Relaxed structures: SrCaHf2O6

In SrCaHf2O6, every Sr atom was replaced by Ba or Pb. Each began in the structure of SrCaHf2O6, and the atoms and the lattice relaxed within its symmetry.

BaCaHf2O6 (P4/mmm), unstable to distortion according to a learned potential, relaxed in PBEsol (VASP):
{"group": "P4/mmm", "cell": {"a": 5.813, "c": 4.105}, "sites": [["Ba", "1c", 0.5, 0.5, 0], ["Ca", "1a", 0, 0, 0], ["Hf", "2e", 0, 0.5, 0.5], ["O", "2f", 0, 0.5, 0], ["O", "4k", 0.2454, 0.2454, 0.5]]}

PbCaHf2O6 (P4/mmm), unstable to distortion according to a learned potential, relaxed in PBEsol (VASP):
{"group": "P4/mmm", "cell": {"a": 5.777, "c": 4.084}, "sites": [["Ca", "1a", 0, 0, 0], ["Hf", "2e", 0, 0.5, 0.5], ["O", "2f", 0, 0.5, 0], ["O", "4k", 0.2447, 0.2447, 0.5], ["Pb", "1c", 0.5, 0.5, 0]]}

BaCaHf2O6 (P4/mmm), held on the lattice of SrCaHf2O6, relaxed in PBEsol (VASP):
{"group": "P4/mmm", "cell": {"a": 5.769, "c": 4.079}, "sites": [["Ba", "1c", 0.5, 0.5, 0], ["Ca", "1a", 0, 0, 0], ["Hf", "2e", 0, 0.5, 0.5], ["O", "2f", 0, 0.5, 0], ["O", "4k", 0.2451, 0.2451, 0.5]]}
